Relaxed structures: CdS

The outermost plane of S on both faces of a (110) film of CdS was replaced by Se or Te. The film has 14 atoms in its cell. They relaxed, at the in-plane lattice that an earlier step gave it.

A (110) film of CdS, about 15 Å thick, relaxed in PBE (GPAW):
14
Lattice="5.9159 0 0 0 4.1832 0 0 0 25.5495" pbc="T T F"
S 4.461 0 6.348
Cd 3.277 2.092 6.946
Cd 5.837 0 8.483
S 1.404 2.092 8.616
S 4.388 0 10.652
Cd 2.9 2.092 10.715
Cd 5.829 0 12.775
S 1.4 2.092 12.775
Cd 2.9 2.092 14.834
S 4.388 0 14.897
S 1.404 2.092 16.934
Cd 5.837 0 17.067
Cd 3.277 2.092 18.603
S 4.461 0 19.201

A (110) film of CdS, about 15 Å thick, with Se for the outermost S, relaxed in PBE (GPAW):
14
Lattice="5.9159 0 0 0 4.1832 0 0 0 25.8533" pbc="T T F"
Se 4.52 0 6.315
Cd 3.205 2.092 7.07
Cd 5.823 0 8.623
S 1.398 2.092 8.789
S 4.397 0 10.803
Cd 2.912 2.092 10.869
Cd 5.842 0 12.927
S 1.41 2.092 12.927
Cd 2.912 2.092 14.984
S 4.397 0 15.05
S 1.398 2.092 17.064
Cd 5.823 0 17.23
Cd 3.205 2.092 18.783
Se 4.52 0 19.538

A (110) film of CdS, about 15 Å thick, with Te for the outermost S, relaxed in PBE (GPAW):
14
Lattice="5.9159 0 0 0 4.1832 0 0 0 25.8533" pbc="T T F"
Te 4.584 0 6.069
Cd 3.096 2.092 7.025
Cd 5.811 0 8.605
S 1.392 2.092 8.821
S 4.416 0 10.801
Cd 2.936 2.092 10.873
Cd 5.864 0 12.927
S 1.429 2.092 12.927
Cd 2.936 2.092 14.98
S 4.416 0 15.052
S 1.392 2.092 17.032
Cd 5.811 0 17.248
Cd 3.096 2.092 18.828
Te 4.584 0 19.785
